Relaxed structures from a DFT study of Au on Si's site in SiO2 (P3221)

They can include metastable forms and reference structures, such as a clean host or a free molecule. Learned potentials proposed many of the starting structures, and made any amorphous part.

A periodic cell (AuO48Si23, charge -1), relaxed in r2SCAN:
72
Lattice="-4.9196 -8.521 0 -9.8392 0 0 0 0 -10.8317" pbc="T T T"
Si -8.571 -6.328 -10.791
Si -10.909 -1.947 -10.754
O -11.993 -5.729 -10.317
O -4.657 -1.834 -10.239
O -7.225 -6.013 -9.976
O -9.483 -1.744 -10.033
O -9.713 -6.996 -9.868
O -7.095 -2.782 -9.899
O -4.679 -6.494 -9.692
O -2.154 -2.445 -9.673
Si -11.166 -6.616 -9.224
O -12.127 -7.903 -9.062
Si -3.621 -2.212 -9.059
Si -8.444 -2.537 -9.049
Si -6.067 -6.342 -8.909
O -9.144 -3.938 -8.615
O -4.085 -3.544 -8.289
O -6.465 -7.745 -8.221
O -3.526 -0.996 -8.003
O -10.842 -5.717 -7.912
O -6.002 -5.196 -7.761
O -8.09 -1.862 -7.658
Si -9.988 -4.477 -7.345
Au -7.644 -0.003 -7.224
Si -2.536 0 -7.218
Si -5.066 -4.045 -7.1
O -13.027 -6.67 -6.791
O -10.917 -3.317 -6.689
O -5.91 -2.803 -6.528
O -8.451 -7.526 -6.437
O -9.012 -4.98 -6.153
O -1.55 -0.774 -6.207
O -4.226 -4.591 -5.831
Si -10.98 -2.18 -5.532
Si -8.54 -6.309 -5.382
Si -3.527 -5.993 -5.397
O -7.19 -0.614 -5.384
Si -6.233 -1.903 -5.216
O -7.069 -6.076 -4.777
O -9.588 -2.03 -4.755
O -12.009 -5.755 -4.561
O -4.779 -1.528 -4.57
O -2.291 -2.519 -4.46
O -4.562 -6.778 -4.403
O -9.568 -6.683 -4.194
O -7.065 -2.788 -4.126
Si -5.991 -6.569 -3.688
Si -8.531 -2.365 -3.583
Si -3.638 -2.2 -3.648
Si -11.012 -6.443 -3.507
O -4.119 -3.629 -3.087
O -6.458 -7.961 -3.013
O -11.544 -7.834 -2.909
O -9.035 -3.705 -2.844
O -5.936 -5.456 -2.524
O -8.491 -1.129 -2.522
O -3.358 -1.193 -2.406
O -10.922 -5.413 -2.271
Si -5.054 -4.248 -1.939
Si -12.501 -8.518 -1.805
Si -2.457 0.001 -1.803
Si -9.976 -4.268 -1.675
O -5.99 -3.087 -1.355
O -8.289 -7.335 -1.2
O -13.413 -7.383 -1.095
O -10.85 -3.054 -1.092
O -4.128 -4.811 -0.761
O -6.637 -0.682 -0.692
O -1.535 -0.552 -0.593
O -9.054 -4.901 -0.525
Si -6.095 -2.075 -0.106
Si -3.62 -6.154 -0.028

A periodic cell (AuO48Si23, charge +1, atomic moments summing to 1.8 μB), relaxed in r2SCAN:
72
Lattice="-4.9196 -8.521 0 -9.8392 0 0 0 0 -10.8317" pbc="T T T"
Si -8.509 -6.285 -10.825
Si -10.951 -1.955 -10.776
O -12.005 -5.842 -10.337
O -4.658 -1.773 -10.249
O -7.124 -5.996 -10.069
O -9.511 -1.757 -10.039
O -7.063 -2.752 -9.87
O -9.613 -6.897 -9.795
O -2.171 -2.461 -9.678
O -4.611 -6.591 -9.627
Si -11.066 -6.518 -9.222
Si -8.463 -2.567 -9.126
Si -3.638 -2.207 -9.071
O -11.95 -7.911 -8.952
Si -6.058 -6.406 -8.939
O -9.082 -3.928 -8.537
O -4.145 -3.559 -8.354
O -6.509 -7.805 -8.279
O -3.562 -1.04 -7.958
O -10.909 -5.611 -7.9
O -5.995 -5.285 -7.762
O -8.085 -1.792 -7.714
Si -9.997 -4.418 -7.285
Si -7.498 -8.52 -7.222
Si -5.082 -4.097 -7.162
Au -7.644 -0.005 -7.216
O -12.916 -6.717 -6.708
O -10.908 -3.224 -6.692
O -5.989 -2.897 -6.551
O -8.488 -7.478 -6.492
O -1.595 -0.711 -6.156
O -9.073 -4.96 -6.086
O -4.181 -4.605 -5.909
Si -10.979 -2.113 -5.506
O -7.042 -0.614 -5.477
Si -8.563 -6.315 -5.375
Si -3.537 -5.95 -5.313
Si -6.149 -2.004 -5.22
O -7.094 -6.065 -4.773
O -9.536 -1.937 -4.809
O -4.699 -1.619 -4.644
O -11.995 -5.745 -4.54
O -4.594 -6.78 -4.428
O -2.212 -2.531 -4.384
O -9.587 -6.75 -4.201
O -7.085 -2.689 -4.108
Si -6.028 -6.569 -3.679
Si -8.585 -2.35 -3.572
Si -3.591 -2.231 -3.62
Si -11.003 -6.482 -3.481
O -4.1 -3.655 -3.061
O -6.478 -7.964 -3.014
O -11.611 -7.872 -2.949
O -9.094 -3.723 -2.916
O -5.931 -5.45 -2.526
O -8.548 -1.15 -2.484
O -3.404 -1.183 -2.405
O -10.906 -5.473 -2.233
Si -5.063 -4.245 -1.914
Si -7.406 -8.517 -1.807
Si -7.632 -0.002 -1.805
Si -9.981 -4.276 -1.694
O -5.997 -3.059 -1.361
O -8.325 -7.329 -1.212
O -13.471 -7.377 -1.129
O -10.86 -3.07 -1.103
O -4.18 -4.807 -0.692
O -6.691 -0.65 -0.66
O -1.563 -0.555 -0.6
O -9.019 -4.856 -0.54
Si -6.082 -2.038 -0.121
Si -3.666 -6.178 -0.039

A periodic cell (AuO48Si23, charge +3, atomic moments summing to 1.8 μB), relaxed in r2SCAN:
72
Lattice="-4.9196 -8.521 0 -9.8392 0 0 0 0 -10.8317" pbc="T T T"
Si -3.808 -6.427 -10.752
Si -10.883 -2.04 -10.735
O -4.53 -1.887 -10.279
O -12.162 -6.085 -10.247
O -6.958 -5.842 -10.222
O -9.537 -5.754 -10.135
O -9.446 -1.735 -10.028
O -6.973 -2.716 -9.821
O -2.061 -2.539 -9.583
O -4.691 -6.747 -9.441
Si -10.872 -6.1 -9.355
Si -8.383 -2.484 -9.124
Si -3.568 -2.335 -9.064
O -10.434 -7.652 -8.96
Si -6.156 -6.342 -8.904
O -4.099 -3.675 -8.353
O -6.923 -7.614 -8.265
O -8.901 -3.68 -8.23
O -7.628 -0.172 -8.135
O -11.022 -5.215 -8.018
O -3.615 -1.163 -7.936
O -8.018 -1.385 -7.768
O -6.064 -5.241 -7.719
Au -10.842 -8.189 -7.173
Si -10.042 -4.216 -7.201
Si -5.085 -4.093 -7.152
Si -2.774 -0.009 -7.225
O -10.868 -2.988 -6.591
O -5.948 -2.816 -6.615
O -8.944 -7.633 -6.476
O -9.283 -5.043 -6.048
O -1.857 -0.549 -6.039
O -4.196 -4.571 -5.87
O -6.621 -0.422 -5.55
Si -1.222 -1.9 -5.414
Si -8.815 -6.374 -5.318
Si -6.174 -1.988 -5.244
O -7.287 -6.313 -4.854
O -9.66 -1.476 -4.753
Si -3.806 -5.286 -4.514
O -4.787 -1.838 -4.451
O -12.115 -5.698 -4.416
O -7.312 -2.645 -4.343
O -2.243 -2.546 -4.323
O -4.744 -6.542 -4.178
O -9.781 -6.853 -4.143
Si -8.731 -2.243 -3.675
Si -6.272 -6.64 -3.632
Si -3.607 -2.36 -3.524
Si -11.156 -6.511 -3.37
O -9.511 -3.607 -3.309
O -4.109 -4.037 -3.208
O -6.654 -8.049 -2.963
O -11.839 -7.864 -2.872
O -6.286 -5.444 -2.526
O -8.512 -1.36 -2.345
O -3.45 -1.41 -2.24
O -10.866 -5.537 -2.123
Si -5.203 -4.46 -1.878
Si -9.904 -4.26 -1.893
Si -7.688 -0.135 -1.697
Si -2.568 -0.128 -1.7
O -5.831 -3.075 -1.407
O -8.491 -4.737 -1.246
O -8.362 -7.439 -1.053
O -10.707 -3.225 -0.967
O -13.631 -7.675 -0.931
O -4.316 -5.12 -0.737
O -6.595 -0.693 -0.637
O -1.562 -0.68 -0.576
Si -8.28 -6.017 -0.282
Si -5.971 -2.078 -0.127

A periodic cell (AuO48Si23, charge -3), relaxed in r2SCAN:
72
Lattice="-4.9196 -8.521 0 -9.8392 0 0 0 0 -10.8317" pbc="T T T"
Si -8.549 -6.284 -10.776
Si -13.436 -6.239 -10.827
Si -6.145 -1.725 -10.539
O -11.93 -6.198 -10.27
O -9.493 -1.931 -10.238
O -4.539 -1.655 -10.195
O -7.108 -5.942 -10.136
O -2.152 -2.575 -9.717
O -9.479 -6.853 -9.629
O -4.652 -6.523 -9.648
O -7.135 -2.515 -9.516
O -6.26 -0.108 -9.226
Si -11.042 -6.958 -9.079
Si -3.576 -2.211 -9.042
Si -6.081 -6.353 -8.947
Si -8.654 -2.449 -8.9
O -9.161 -3.997 -8.609
O -4.171 -3.54 -8.358
O -6.516 -7.771 -8.315
O -10.893 -5.792 -7.872
O -3.383 -1.097 -7.9
Au -12.642 -8.203 -7.835
O -6.089 -5.197 -7.818
O -8.955 -1.625 -7.611
Si -10.022 -4.547 -7.353
Si -5.145 -4.046 -7.156
Si -2.426 -0.031 -7.177
O -10.981 -3.418 -6.661
O -13.922 -7.179 -6.612
O -6.036 -2.846 -6.584
O -8.249 -7.487 -6.391
O -9.019 -5.007 -6.147
O -1.528 -0.811 -6.102
O -4.23 -4.644 -5.965
O -6.534 -0.294 -5.648
Si -3.743 -6.139 -5.486
Si -10.902 -2.248 -5.54
Si -6.058 -1.733 -5.354
Si -8.504 -6.299 -5.349
O -12.052 -5.976 -4.934
O -9.473 -2.098 -4.84
O -4.503 -1.772 -4.805
O -7.137 -5.916 -4.579
O -9.587 -6.779 -4.257
O -2.099 -2.643 -4.328
O -6.938 -2.495 -4.153
O -4.591 -6.464 -4.118
Si -11.097 -6.496 -3.752
Si -3.518 -2.257 -3.655
Si -8.443 -2.313 -3.634
Si -6.037 -6.316 -3.46
O -11.666 -7.747 -2.933
O -8.89 -3.663 -2.856
O -6.429 -7.746 -2.823
O -4.14 -3.491 -2.834
O -10.958 -5.292 -2.655
O -8.593 -1.071 -2.592
O -3.326 -1.065 -2.57
O -6.029 -5.204 -2.292
Si -12.593 -8.487 -1.852
Si -9.995 -4.287 -1.861
Si -7.402 -8.485 -1.777
Si -5.06 -4.071 -1.629
O -10.942 -3.131 -1.244
O -13.565 -7.409 -1.123
O -8.381 -7.4 -1.114
O -5.954 -3.011 -0.857
O -6.703 -0.652 -0.792
O -9.186 -4.995 -0.666
O -3.991 -4.817 -0.651
O -1.606 -0.65 -0.609
Si -10.954 -2.073 -0.019

A periodic cell (AuO48Si23, charge -2, atomic moments summing to 0.8 μB), relaxed in r2SCAN:
72
Lattice="-4.9196 -8.521 0 -9.8392 0 0 0 0 -10.8317" pbc="T T T"
Si -8.505 -6.29 -10.787
Si -13.4 -6.23 -10.791
Si -6.156 -2.072 -10.803
Si -10.918 -1.994 -10.81
O -11.925 -6.035 -10.199
O -4.68 -1.815 -10.205
O -7.11 -5.933 -10.062
O -9.514 -1.808 -10.06
O -2.191 -2.516 -9.768
O -9.516 -6.932 -9.734
O -7.136 -2.698 -9.693
O -4.639 -6.519 -9.633
Si -11.025 -6.865 -9.077
Si -3.612 -2.215 -9.069
Si -8.576 -2.58 -8.955
Si -6.043 -6.288 -8.896
O -11.581 -8.301 -8.809
O -9.238 -4.055 -8.679
O -4.049 -3.539 -8.272
O -6.482 -7.678 -8.204
O -3.451 -0.987 -8.049
O -10.877 -5.836 -7.803
O -6.037 -5.109 -7.784
O -8.572 -1.958 -7.506
Si -10.023 -4.562 -7.346
Au -8.38 -0.008 -7.213
Si -2.505 -0.004 -7.213
Si -5.094 -3.967 -7.1
O -13.504 -6.58 -6.921
O -10.962 -3.418 -6.657
O -5.941 -2.686 -6.645
O -8.369 -7.547 -6.37
O -8.974 -4.994 -6.179
O -1.553 -0.847 -6.228
O -4.307 -4.468 -5.766
O -6.677 -0.24 -5.614
Si -3.654 -5.945 -5.479
Si -10.96 -2.242 -5.543
Si -8.529 -6.305 -5.366
Si -6.103 -1.673 -5.362
O -12.048 -5.833 -4.75
O -9.554 -2.026 -4.806
O -7.105 -5.997 -4.674
O -4.597 -1.593 -4.698
O -4.59 -6.699 -4.359
O -2.189 -2.591 -4.377
O -6.999 -2.521 -4.251
O -9.591 -6.693 -4.221
Si -8.469 -2.304 -3.653
Si -6 -6.515 -3.622
Si -11.07 -6.439 -3.628
Si -3.581 -2.233 -3.648
O -6.451 -7.932 -2.993
O -4.138 -3.583 -2.97
O -11.58 -7.758 -2.864
O -8.891 -3.67 -2.889
O -8.525 -1.08 -2.58
O -10.937 -5.295 -2.481
O -5.901 -5.451 -2.416
O -3.351 -1.173 -2.434
Si -12.525 -8.519 -1.807
Si -7.374 -8.518 -1.802
Si -9.926 -4.255 -1.8
Si -5.008 -4.258 -1.801
O -8.277 -7.346 -1.173
O -10.807 -3.054 -1.187
O -13.464 -7.439 -1.05
O -6.009 -3.204 -1.129
O -3.986 -4.854 -0.703
O -6.68 -0.753 -0.728
O -9.071 -4.942 -0.628
O -1.532 -0.578 -0.609

A periodic cell (AuO48Si23, atomic moments summing to 0.9 μB), relaxed in r2SCAN:
72
Lattice="-4.9196 -8.521 0 -9.8392 0 0 0 0 -10.8317" pbc="T T T"
Si -8.52 -6.293 -10.815
Si -10.931 -1.959 -10.76
O -11.996 -5.796 -10.344
O -4.655 -1.783 -10.247
O -7.135 -6.003 -10.055
O -9.503 -1.756 -10.019
O -7.073 -2.747 -9.87
O -9.637 -6.907 -9.814
O -2.169 -2.457 -9.673
O -4.618 -6.579 -9.643
Si -11.097 -6.532 -9.219
Si -8.45 -2.546 -9.071
Si -3.637 -2.211 -9.066
O -11.98 -7.888 -8.958
Si -6.051 -6.4 -8.934
O -9.089 -3.937 -8.56
O -6.505 -7.802 -8.279
O -4.143 -3.559 -8.346
O -3.553 -1.04 -7.959
O -10.889 -5.611 -7.915
O -5.988 -5.282 -7.758
O -8.089 -1.846 -7.656
Si -9.992 -4.422 -7.304
Si -7.491 -8.52 -7.222
Au -7.696 0 -7.218
Si -5.077 -4.093 -7.143
O -12.962 -6.666 -6.772
O -10.903 -3.23 -6.694
O -8.479 -7.477 -6.493
O -5.974 -2.9 -6.537
O -1.593 -0.715 -6.157
O -9.068 -4.958 -6.095
O -4.185 -4.589 -5.885
Si -10.974 -2.12 -5.51
O -7.072 -0.635 -5.476
Si -8.565 -6.31 -5.38
Si -3.53 -5.97 -5.367
Si -6.183 -1.988 -5.224
O -7.097 -6.069 -4.772
O -9.544 -1.947 -4.794
O -4.723 -1.612 -4.63
O -12.011 -5.754 -4.542
O -4.591 -6.775 -4.441
O -2.224 -2.524 -4.398
O -9.589 -6.74 -4.206
O -7.078 -2.733 -4.1
Si -6.013 -6.565 -3.689
Si -8.567 -2.358 -3.576
Si -3.604 -2.225 -3.631
Si -11.014 -6.476 -3.495
O -4.092 -3.647 -3.053
O -6.465 -7.957 -3.01
O -11.597 -7.869 -2.943
O -9.1 -3.718 -2.909
O -5.932 -5.444 -2.534
O -8.53 -1.152 -2.489
O -3.392 -1.179 -2.414
O -10.903 -5.472 -2.24
Si -5.064 -4.242 -1.918
Si -7.392 -8.52 -1.807
Si -7.617 -0.003 -1.805
Si -9.98 -4.281 -1.69
O -5.994 -3.06 -1.355
O -8.311 -7.336 -1.204
O -13.452 -7.375 -1.122
O -10.856 -3.077 -1.087
O -4.185 -4.81 -0.7
O -6.675 -0.654 -0.668
O -9.007 -4.865 -0.55
O -1.55 -0.566 -0.601
Si -6.09 -2.044 -0.109
Si -3.647 -6.169 -0.035

A periodic cell (AuO48Si23, charge +2, atomic moments summing to 0.9 μB), relaxed in r2SCAN:
72
Lattice="-4.9196 -8.521 0 -9.8392 0 0 0 0 -10.8317" pbc="T T T"
Si -3.785 -6.444 -10.728
Si -10.855 -2.059 -10.725
O -4.505 -1.893 -10.291
O -12.152 -6.145 -10.194
O -6.985 -5.806 -10.223
O -9.587 -5.668 -10.226
O -9.428 -1.749 -10.022
O -6.954 -2.656 -9.768
O -2.052 -2.569 -9.591
O -4.725 -6.738 -9.453
Si -10.812 -6.155 -9.348
Si -3.556 -2.348 -9.069
Si -8.36 -2.414 -9.038
O -10.325 -7.657 -8.946
Si -6.185 -6.33 -8.914
O -4.112 -3.683 -8.362
O -6.952 -7.605 -8.284
O -8.872 -3.679 -8.22
O -10.987 -5.226 -8.029
O -7.762 -0.083 -8.03
O -3.594 -1.192 -7.935
O -6.073 -5.243 -7.715
O -8.148 -1.36 -7.703
Au -10.944 -8.221 -7.226
Si -10.016 -4.23 -7.211
Si -5.097 -4.09 -7.153
Si -2.801 0.001 -7.237
O -10.856 -3.01 -6.589
O -5.954 -2.822 -6.604
O -8.956 -7.654 -6.482
O -1.848 -0.546 -6.072
O -9.266 -5.055 -6.044
O -4.195 -4.568 -5.877
O -6.636 -0.422 -5.535
Si -1.218 -1.895 -5.442
Si -8.823 -6.41 -5.338
Si -6.194 -1.968 -5.246
O -7.298 -6.336 -4.838
O -9.667 -1.458 -4.764
Si -3.806 -5.284 -4.522
O -12.116 -5.693 -4.423
O -4.804 -1.853 -4.439
O -7.322 -2.656 -4.343
O -2.251 -2.527 -4.346
O -4.744 -6.546 -4.205
O -9.784 -6.861 -4.145
Si -8.741 -2.235 -3.691
Si -6.264 -6.648 -3.632
Si -3.607 -2.353 -3.532
Si -11.155 -6.509 -3.378
O -9.545 -3.585 -3.331
O -4.095 -4.038 -3.202
O -6.63 -8.052 -2.943
O -11.853 -7.845 -2.862
O -6.239 -5.457 -2.524
O -8.521 -1.349 -2.361
O -3.44 -1.402 -2.247
O -10.864 -5.527 -2.139
Si -5.174 -4.469 -1.858
Si -9.885 -4.26 -1.91
Si -7.689 -0.137 -1.696
Si -2.557 -0.127 -1.682
O -5.825 -3.103 -1.365
O -8.451 -4.751 -1.34
O -8.346 -7.434 -1.04
O -10.682 -3.223 -0.98
O -13.633 -7.691 -0.915
O -4.269 -5.132 -0.733
O -6.58 -0.707 -0.665
O -1.56 -0.699 -0.561
Si -8.305 -5.981 -0.3
Si -5.966 -2.076 -0.102

A periodic cell (AuO48Si23, charge -5), relaxed in r2SCAN:
72
Lattice="-4.9196 -8.521 0 -9.8392 0 0 0 0 -10.8317" pbc="T T T"
Si -11.017 -2.08 -10.814
Si -8.618 -6.283 -10.659
O -11.908 -6.048 -10.265
O -7.155 -5.937 -10.06
O -9.602 -1.923 -10.123
O -2.308 -2.525 -9.759
O -4.773 -1.515 -9.834
O -4.65 -6.379 -9.693
O -7.099 -2.547 -9.686
O -9.557 -6.758 -9.461
Si -11.143 -6.711 -8.933
Si -6.043 -6.301 -8.922
Si -8.522 -2.365 -8.948
Si -3.663 -2.158 -8.933
O -9.052 -3.878 -8.512
O -6.48 -7.741 -8.328
O -4.101 -3.534 -8.211
Au -12.217 -8.346 -7.969
O -11.087 -5.381 -7.922
O -6.076 -5.157 -7.78
O -3.255 -1.109 -7.768
O -8.638 -1.479 -7.66
Si -10.054 -4.33 -7.331
Si -7.283 -8.465 -7.136
Si -5.115 -4.051 -7.06
O -10.94 -3.132 -6.685
O -4.214 -7.094 -6.623
O -6.04 -2.853 -6.527
O -8.248 -7.389 -6.43
O -9.189 -4.972 -6.107
O -1.438 -0.603 -5.997
O -4.247 -4.611 -5.818
O -6.585 -0.308 -5.626
Si -10.829 -2.064 -5.476
Si -3.848 -6.186 -5.43
Si -8.628 -6.266 -5.348
Si -6.097 -1.737 -5.304
O -9.381 -2.107 -4.855
O -12.18 -6.09 -4.775
O -4.518 -1.722 -4.781
O -7.282 -5.836 -4.56
O -9.681 -6.851 -4.289
O -2.053 -2.471 -4.298
O -4.743 -6.463 -4.066
O -6.94 -2.504 -4.105
Si -3.516 -2.226 -3.657
Si -11.168 -6.627 -3.64
Si -8.428 -2.203 -3.524
Si -6.184 -6.256 -3.448
O -4.036 -3.579 -2.97
O -6.651 -7.649 -2.782
O -8.989 -3.587 -2.84
O -8.691 -0.793 -2.805
O -11.589 -7.864 -2.747
O -10.921 -5.35 -2.624
O -3.408 -1.098 -2.485
O -6.129 -5.086 -2.329
Si -10.01 -4.297 -1.83
Si -7.501 -8.484 -1.705
Si -4.847 -4.255 -1.743
Si -7.472 -0.338 -1.632
O -7.288 -1.998 -1.347
O -10.987 -3.184 -1.169
O -3.84 -5.328 -1.107
O -8.456 -7.457 -0.936
O -13.447 -7.88 -0.764
O -5.238 -3.187 -0.656
O -9.182 -5.007 -0.636
O -1.605 -0.66 -0.634
O -6.193 -0.253 -0.461
Si -13.349 -6.473 -0.013
Si -6.122 -1.873 -0.038

A periodic cell (AuO48Si23, charge -4, atomic moments summing to 0.8 μB), relaxed in r2SCAN:
72
Lattice="-4.9196 -8.521 0 -9.8392 0 0 0 0 -10.8317" pbc="T T T"
Si -1.207 -2.056 -10.829
Si -8.652 -6.261 -10.659
O -11.975 -6.072 -10.189
O -9.629 -1.925 -10.129
O -7.199 -5.928 -10.036
O -2.331 -2.533 -9.78
O -4.807 -1.527 -9.809
O -4.694 -6.418 -9.7
O -7.137 -2.541 -9.674
O -9.594 -6.758 -9.457
Si -8.571 -2.388 -8.953
Si -11.143 -6.661 -8.9
Si -6.084 -6.33 -8.927
Si -3.678 -2.188 -8.94
O -9.098 -3.885 -8.481
O -6.505 -7.769 -8.322
O -4.105 -3.583 -8.245
Au -12.245 -8.343 -7.927
O -11.104 -5.404 -7.84
O -3.282 -1.151 -7.755
O -6.062 -5.226 -7.749
O -8.663 -1.462 -7.685
Si -10.072 -4.322 -7.272
Si -7.332 -8.484 -7.137
Si -5.091 -4.103 -7.076
O -13.765 -7.113 -6.734
O -10.96 -3.118 -6.654
O -8.304 -7.395 -6.457
O -6.014 -2.913 -6.529
O -9.206 -4.968 -6.06
O -1.45 -0.573 -5.999
O -4.202 -4.677 -5.854
O -6.481 -0.327 -5.817
Si -3.742 -6.22 -5.461
Si -10.839 -2.031 -5.458
Si -6.053 -1.753 -5.358
Si -8.624 -6.28 -5.341
O -9.379 -2.061 -4.864
O -4.499 -1.713 -4.796
O -12.127 -6.117 -4.727
O -7.251 -5.861 -4.604
O -2.042 -2.429 -4.267
O -9.642 -6.87 -4.248
O -4.75 -6.594 -4.214
O -6.938 -2.416 -4.141
Si -11.112 -6.623 -3.576
Si -3.512 -2.192 -3.643
Si -6.144 -6.298 -3.507
Si -8.425 -2.167 -3.536
O -4.022 -3.55 -2.964
O -6.642 -7.652 -2.787
O -8.962 -3.56 -2.842
O -8.687 -0.77 -2.794
O -11.538 -7.881 -2.707
O -10.888 -5.34 -2.587
O -3.444 -1.061 -2.475
O -6.046 -5.117 -2.405
Si -9.992 -4.25 -1.824
Si -7.52 -8.451 -1.706
Si -4.834 -4.24 -1.749
Si -7.486 -0.321 -1.61
O -7.238 -1.976 -1.378
O -10.991 -3.135 -1.203
O -3.81 -5.287 -1.09
O -8.487 -7.416 -0.951
O -13.485 -7.849 -0.79
O -9.204 -4.955 -0.594
O -5.268 -3.212 -0.637
O -1.642 -0.623 -0.613
O -6.296 -0.233 -0.331
Si -13.395 -6.459 -0.018
Si -6.144 -1.884 -0.023

A periodic cell (AuO48Si23, charge +3, net moment 2 μB), relaxed in HSE06:
72
Lattice="-4.9196 -8.521 0 -9.8392 0 0 0 0 -10.8317" pbc="T T T"
Si -3.815 -6.432 -10.755
Si -10.891 -2.044 -10.739
O -4.558 -1.887 -10.264
O -12.176 -6.087 -10.234
O -6.967 -5.841 -10.211
O -9.537 -5.786 -10.114
O -9.473 -1.728 -10.004
O -7 -2.711 -9.838
O -2.084 -2.542 -9.605
O -4.702 -6.748 -9.451
Si -10.882 -6.078 -9.355
Si -8.399 -2.485 -9.128
Si -3.578 -2.329 -9.067
O -10.463 -7.649 -8.937
Si -6.157 -6.334 -8.903
O -4.091 -3.662 -8.338
O -6.919 -7.599 -8.248
O -8.904 -3.68 -8.231
O -7.61 -0.21 -8.109
O -11.022 -5.213 -8.012
O -3.611 -1.145 -7.954
O -7.998 -1.38 -7.764
O -6.048 -5.233 -7.725
Au -10.838 -8.205 -7.159
Si -10.036 -4.217 -7.199
Si -2.77 -0.006 -7.225
Si -5.078 -4.09 -7.146
O -10.86 -2.994 -6.59
O -5.944 -2.824 -6.607
O -8.956 -7.643 -6.478
O -9.27 -5.05 -6.06
O -1.858 -0.561 -6.048
O -4.188 -4.575 -5.873
O -6.585 -0.423 -5.564
Si -1.223 -1.907 -5.417
Si -8.819 -6.38 -5.32
Si -6.17 -1.985 -5.245
O -7.295 -6.322 -4.855
O -9.666 -1.478 -4.759
Si -3.81 -5.282 -4.509
O -12.124 -5.695 -4.413
O -4.789 -1.848 -4.442
O -7.315 -2.63 -4.348
O -2.248 -2.549 -4.333
O -9.789 -6.842 -4.152
O -4.752 -6.537 -4.19
Si -8.73 -2.23 -3.679
Si -6.274 -6.634 -3.636
Si -3.604 -2.36 -3.526
Si -11.158 -6.497 -3.371
O -9.499 -3.591 -3.299
O -4.102 -4.04 -3.206
O -6.653 -8.037 -2.96
O -11.832 -7.848 -2.865
O -6.279 -5.435 -2.537
O -8.514 -1.339 -2.359
O -3.437 -1.409 -2.247
O -10.857 -5.524 -2.131
Si -5.197 -4.461 -1.882
Si -9.887 -4.258 -1.892
Si -7.681 -0.128 -1.704
Si -2.562 -0.128 -1.703
O -5.823 -3.083 -1.404
O -8.49 -4.757 -1.246
O -8.352 -7.452 -1.04
O -10.69 -3.233 -0.956
O -13.621 -7.679 -0.926
O -4.309 -5.128 -0.749
O -6.594 -0.702 -0.652
O -1.554 -0.687 -0.588
Si -8.286 -6.026 -0.275
Si -5.984 -2.085 -0.134

A periodic cell (AuO48Si23, charge +2, net moment 1 μB), relaxed in HSE06:
72
Lattice="-4.9196 -8.521 0 -9.8392 0 0 0 0 -10.8317" pbc="T T T"
Si -3.788 -6.447 -10.71
Si -10.889 -2.056 -10.731
O -9.635 -5.65 -10.266
O -4.54 -1.895 -10.273
O -7.031 -5.811 -10.2
O -12.178 -6.137 -10.143
O -9.474 -1.735 -9.993
O -6.995 -2.7 -9.845
O -2.085 -2.565 -9.606
O -4.756 -6.741 -9.457
Si -10.811 -6.162 -9.333
Si -8.385 -2.467 -9.11
Si -3.577 -2.341 -9.063
O -10.289 -7.616 -8.889
Si -6.206 -6.319 -8.908
O -4.125 -3.666 -8.344
O -6.953 -7.588 -8.248
O -8.867 -3.672 -8.214
O -7.583 -0.192 -8.128
O -10.986 -5.209 -8.027
O -3.591 -1.181 -7.937
O -7.984 -1.363 -7.776
O -6.077 -5.227 -7.721
Si -7.724 -8.519 -7.226
Au -10.85 -8.212 -7.153
Si -10.014 -4.231 -7.208
Si -5.108 -4.08 -7.139
O -10.838 -3.003 -6.591
O -5.963 -2.825 -6.587
O -8.972 -7.665 -6.447
O -9.249 -5.056 -6.054
O -1.849 -0.555 -6.073
O -4.201 -4.579 -5.881
O -6.658 -0.437 -5.517
Si -1.219 -1.9 -5.439
Si -8.821 -6.398 -5.32
Si -6.207 -1.948 -5.234
O -7.299 -6.333 -4.831
O -9.667 -1.463 -4.772
Si -3.813 -5.285 -4.521
O -12.126 -5.7 -4.439
O -2.256 -2.535 -4.357
O -4.806 -1.876 -4.433
O -7.321 -2.662 -4.324
O -4.75 -6.547 -4.207
O -9.788 -6.83 -4.134
Si -8.736 -2.223 -3.691
Si -6.264 -6.642 -3.628
Si -3.607 -2.359 -3.537
Si -11.168 -6.487 -3.379
O -9.544 -3.563 -3.319
O -4.079 -4.055 -3.205
O -6.638 -8.043 -2.943
O -11.856 -7.817 -2.849
O -6.23 -5.457 -2.521
O -8.527 -1.322 -2.372
O -3.427 -1.409 -2.256
O -10.885 -5.496 -2.15
Si -5.155 -4.479 -1.865
Si -9.884 -4.254 -1.909
Si -7.686 -0.127 -1.699
Si -2.564 -0.125 -1.69
O -8.454 -4.769 -1.355
O -5.798 -3.108 -1.388
O -8.353 -7.446 -1.036
O -10.67 -3.217 -0.97
O -13.618 -7.7 -0.885
O -4.264 -5.146 -0.737
O -6.573 -0.72 -0.688
O -1.568 -0.696 -0.569
Si -8.335 -5.991 -0.299
Si -5.97 -2.089 -0.135
